Crystal record: NbRu2Co (Pmm2)

The starting structure is that of NbRu3 (Pm-3m), with 1/3 of the Ru replaced by Co in one ordered arrangement.

r2SCAN: meta-GGA DFT (our DFT code), gave the structure
HSE06: hybrid DFT (our DFT code), relaxed for itself
PBEsol: plane-wave DFT (our DFT code), relaxed for itself
SevenNet-l3i5: machine-learned potential, relaxed for itself

Computing times, on virtual CPUs of a shared AMD EPYC server
Method | k-points | One run
r2SCAN (our DFT code) | 10×10×5 | 2 min on 1 CPU
r2SCAN (GPAW) | 10×10×5 | not given
PBEsol (our DFT code) | 10×10×5 | 68 s on 1 CPU
r2SCAN+rVV10 (our DFT code) | 10×10×5 | 84 s on 1 CPU
HSE06 (our DFT code) | 8×8×4 | 1.8 min on 4 CPUs
SevenNet-l3i5 | n/a | under 1 s on 1 CPU
One run is the wall time to compute the 8-atom cell from scratch, at fixed geometry with those k-points, plus any analysis of its bands, orbitals and charges, which differs between methods.

The properties listed below are for a state with no moment on Co. HSE06 tends to make a metal's bands too wide and its moments too large, so a GGA is often nearer to measurement. The density of states is a broadened average over interpolated bands, and can be 20% or more from the value at the Fermi level itself.

The crystal is orthorhombic (Pmm2). Its primitive cell in fractional coordinates:
a, b, c = 3.814, 3.79, 7.539 Å; α, β, γ = 90°, 90°, 90°
Co 0.5 0.5 0.994
Co 0 0.5 0.7568
Nb 0 0 0.994
Nb 0 0 0.5047
Ru 0 0.5 0.2427
Ru 0.5 0 0.2428
Ru 0.5 0.5 0.5095
Ru 0.5 0 0.7556

Property | r2SCAN | HSE06 | PBEsol | SevenNet-l3i5
Formation energy (eV/atom) | −0.090 | −0.012 | −0.143 | −0.135
Volume per atom (Å³) | 13.62 | 13.39 | 13.42 | 14.09
Bulk modulus (GPa) | n/a | n/a | n/a | 242
Density of states at E_F (states/eV per atom) | 1.03 | 0.69 | 1.10 | n/a
Highest phonon at Γ (cm⁻¹) | n/a | n/a | 231 | 242

It has no band gap in r2SCAN, and the states at the Fermi level are mainly Ru d and Co d. It has none in HSE06 either.

At 0 K, PBEsol finds no imaginary vibration at the zone centre.